BaRh3Ge2 (P6/mmm)

This crystal was derived from BaRh3Sn2 (P6/mmm) by replacing Sn by Ge.

The DFT code relaxed the cell in r2SCAN, with the DFT code's soft PAW datasets, plane waves to 500 eV, Gaussian smearing of 0.1 eV. A copy was also relaxed with PBEsol.

Computing times, on virtual CPUs of a shared AMD EPYC server
Method | k-points | One run
r2SCAN | 8×8×10 | 45 s on 1 CPU
PBEsol | 8×8×10 | 28 s on 1 CPU
r2SCAN+SOC | 8×8×10 | 79 s on 1 CPU
HSE06 | 7×7×8 | 37 s on 6 CPUs
HISS | 7×7×8 | 36 s on 6 CPUs
One run is the wall time to compute the 6-atom cell from scratch, at fixed geometry with those k-points, plus any analysis of its bands, orbitals and charges, which differs between methods.

The plasma energy is the unscreened one, from the bands' slopes on the Fermi surface, which was sampled on a fine grid of its own, and not on the k-mesh. It is not the plasmon's energy, which is shifted by transitions between bands. Among metals that have been measured, Drude fits to optical data mostly come within 10% of such values for simple and noble metals. They are up to about 40% lower for transition metals and their compounds, and lower still for strongly correlated ones. The mean over directions is a root mean square, and can be far from the value in any one direction: here the values in the basal plane and along c differ by a factor of up to 2.5. The product ρλ of resistivity and mean free path follows from the Fermi surface alone, which was sampled on a fine grid of its own, and not on the k-mesh. It assumes one mean free path λ for all electrons, and gives neither ρ nor λ by itself. The smaller it is, the less resistivity a thin film's or wire's surfaces add. As a guide to real films it is rough: among metals that have been measured, fits to resistivity against thickness match it for some, and are larger for most, at times tenfold. The mean over directions is a harmonic one, and can be far from the value in any one direction: here the values in the basal plane and along c differ by a factor of up to 4.3.

Property | r2SCAN | PBEsol
Formation energy (eV/atom) | −0.713 | −0.692
Volume per atom (Å³) | 18.28 | 17.83
Drude plasma energy (mean over directions), in eV | 4.28 | 4.34
Resistivity times mean free path, ρλ (mean over directions), in 10⁻¹⁶ Ω m² | 19.1 | 18.4

It has no band gap in r2SCAN. It has none in HSE06 or HISS either.

At 0 K, PBEsol finds an imaginary vibration in a supercell of 324 atoms, which may only come from too few k-points.

The crystal is hexagonal (P6/mmm). Its primitive cell in POSCAR format:
BaRh3Ge2
1.0
5.8619 0 0
-2.931 5.0766 0
0 0 3.6848
Rh Ge Ba
3 2 1
Direct
0.5 0 0.5
0.5 0.5 0.5
0 0.5 0.5
0.3333 0.6667 0
0.6667 0.3333 0
0 0 0